Relaxed structures: V2GaC

In V2GaC, every C atom was replaced by B or Si. Each began in the structure of V2GaC, and the atoms and the lattice relaxed within its symmetry.

V2GaC (P63/mmc), relaxed in LDA (GPAW):
{"group": "P6_3/mmc", "cell": {"a": 2.882, "c": 12.592}, "sites": [["C", "2a", 0, 0, 0], ["Ga", "2c", "1/3", "2/3", 0.25], ["V", "4f", "1/3", "2/3", 0.5861]]}

V2GaC (P63/mmc), relaxed in BEEF-vdW (VASP):
{"group": "P6_3/mmc", "cell": {"a": 2.937, "c": 12.891}, "sites": [["C", "2a", 0, 0, 0], ["Ga", "2c", "1/3", "2/3", 0.25], ["V", "4f", "1/3", "2/3", 0.5855]]}

V2GaC (P63/mmc), relaxed in r2SCAN+rVV10 (our DFT code):
{"group": "P6_3/mmc", "cell": {"a": 2.909, "c": 12.76}, "sites": [["C", "2a", 0, 0, 0], ["Ga", "2c", "1/3", "2/3", 0.25], ["V", "4f", "1/3", "2/3", 0.5862]]}

V2GaB (P63/mmc), relaxed in BEEF-vdW (VASP):
{"group": "P6_3/mmc", "cell": {"a": 2.987, "c": 13.058}, "sites": [["B", "2a", 0, 0, 0], ["Ga", "2c", "1/3", "2/3", 0.25], ["V", "4f", "1/3", "2/3", 0.5894]]}

V2GaB (P63/mmc), relaxed in r2SCAN+rVV10 (our DFT code):
{"group": "P6_3/mmc", "cell": {"a": 2.96, "c": 12.914}, "sites": [["B", "2a", 0, 0, 0], ["Ga", "2c", "1/3", "2/3", 0.25], ["V", "4f", "1/3", "2/3", 0.59]]}

V2GaSi (P63/mmc), relaxed in LDA (GPAW):
{"group": "P6_3/mmc", "cell": {"a": 3.272, "c": 12.376}, "sites": [["Ga", "2c", "1/3", "2/3", 0.25], ["Si", "2a", 0, 0, 0], ["V", "4f", "1/3", "2/3", 0.6094]]}

V2GaSi (P63/mmc), relaxed in BEEF-vdW (VASP):
{"group": "P6_3/mmc", "cell": {"a": 3.325, "c": 12.76}, "sites": [["Ga", "2c", "1/3", "2/3", 0.25], ["Si", "2a", 0, 0, 0], ["V", "4f", "1/3", "2/3", 0.6082]]}

V2GaSi (P63/mmc), relaxed in r2SCAN+rVV10 (our DFT code):
{"group": "P6_3/mmc", "cell": {"a": 3.303, "c": 12.572}, "sites": [["Ga", "2c", "1/3", "2/3", 0.25], ["Si", "2a", 0, 0, 0], ["V", "4f", "1/3", "2/3", 0.6097]]}

V2GaB (P63/mmc), held on the lattice of V2GaC, relaxed in BEEF-vdW (VASP):
{"group": "P6_3/mmc", "cell": {"a": 2.937, "c": 12.891}, "sites": [["B", "2a", 0, 0, 0], ["Ga", "2c", "1/3", "2/3", 0.25], ["V", "4f", "1/3", "2/3", 0.5906]]}

V2GaB (P63/mmc), held on the lattice of V2GaC, relaxed in r2SCAN+rVV10 (our DFT code):
{"group": "P6_3/mmc", "cell": {"a": 2.909, "c": 12.76}, "sites": [["B", "2a", 0, 0, 0], ["Ga", "2c", "1/3", "2/3", 0.25], ["V", "4f", "1/3", "2/3", 0.591]]}
